Crystal record: Hg2CoNb2O8 (C2/c)

The starting structure is that of Mg2CoNb2O8 (C2/c), with Mg replaced by Hg.

Method
VASP relaxed the atoms and the lattice in PBE+U, with PBE PAW potentials (O, Co, Nb_pv, Hg), a 520 eV cutoff, Gaussian smearing of 0.05 eV, U = 3.32 eV on Co d and 4×4×4 k-points along the computed cell's own vectors. r2SCAN was run once at that geometry, with no U, from the same starting spins. The spins are collinear and spin–orbit coupling is left out, so no moment has an orbital part. An atom's moment is the part within a sphere round it, so the atoms' moments needn't add up to the cell's. In a test, such moments on V to Ni lay typically 0.2 to 0.4 μB from measured ordered moments. In a test, a search of spin orders like the one below ended with antiparallel spins for three in four known antiferromagnets, and with parallel ones for seven in eight ferromagnets.

Computing times, on virtual CPUs of a shared server
Method | k-points | Work | Runs | Total CPU time
PBE+U (VASP) | 4×4×4 | 1 cell of 26 atoms, relaxed | 4 | 4.2 h
r2SCAN (VASP) | 4×4×4 | 1 cell of 26 atoms, fixed geometry | 1 | 4.4 h
A total includes any relaxation, mostly from another method's geometry, and further runs for band edges, spin states, other properties or references, whose cells and meshes can differ.

The PBE+U formation energy is against the pure elements, each relaxed by the same method but with no U on Co. It includes the fitted corrections of Wang et al. (2021) that the Materials Project uses: −0.687 eV for each O and −1.638 eV for each Co. In a test on known compounds, such values lay typically 0.05 eV per atom from measured enthalpies, and over 0.18 in one case of ten. It doesn't show whether the crystal is stable against other compounds.

Structure
The crystal is monoclinic, C2/c (No. 15), with a = 20.021 Å, b = 6.327 Å, c = 5.398 Å, β = 90.8°. These and the sites are of the conventional cell, and the computed one has 26 atoms.

Element | Site | Position | Spin moment in PBE+U (μB) | Spin moment in r2SCAN (μB)
O | 8f | 0.0632, 0.1168, 0.5742 | 0.02 | 0.03
O | 8f | 0.0544, 0.3682, 0.0841 | 0.04 | 0.07
O | 8f | 0.3329, 0.4325, 0.0427 | 0.00 | 0.01
O | 8f | 0.1840, 0.3365, 0.3311 | 0.00 | 0.00
Co | 4e | 0, 0.6374, 1/4 | 2.75 | 2.69
Nb | 8f | 0.1050, 0.1527, 0.2376 | 0.04 | 0.03
Hg | 8f | 0.2909, 0.1687, 0.2447 | 0.00 | 0.00

Results
Net spin moment of the 26-atom cell: PBE+U gives 6.00 μB, r2SCAN gives 6.01 μB
Formation energy: PBE+U gives −1.959 eV/atom
Volume: PBE+U gives 13.15 Å³ per atom

In PBE+U the state given has parallel spins, and a gap at the computed k-points. Its spins started with sizes of 4 μB on Co and 0.6 μB on Nb. The crystal was first relaxed from a start with parallel spins, and one other pattern of signs was then tried at that geometry. The first state is the one given. The other had antiparallel spins that cancel, and lay within 1 meV per atom of Co of it, above or below. So small a difference leaves the true order open. The relaxation kept the symmetry of the atoms and their starting spins. Any distortions of under 0.02 Å were then averaged out.